Relaxed structures: PbI2

In a sheet of PbI2, every Pb atom was replaced by Ca, Cd or Sn. Each began in the structure of PbI2, and the atoms and the in-plane lattice relaxed within its symmetry.

A sheet of SnI2, relaxed in PBEsol (VASP):
3
Lattice="4.456 0 0 -2.228 3.859 0 0 0 16.7347" pbc="T T F"
I 2.228 1.286 6.526
Sn 0 0 8.367
I 0 2.573 10.209

A sheet of CaI2, held on the lattice of PbI2, relaxed in PBEsol (VASP):
3
Lattice="4.5387 0 0 -2.2694 3.9307 0 0 0 16.7784" pbc="T T F"
I 2.269 1.31 6.676
Ca 0 0 8.389
I 0 2.62 10.102
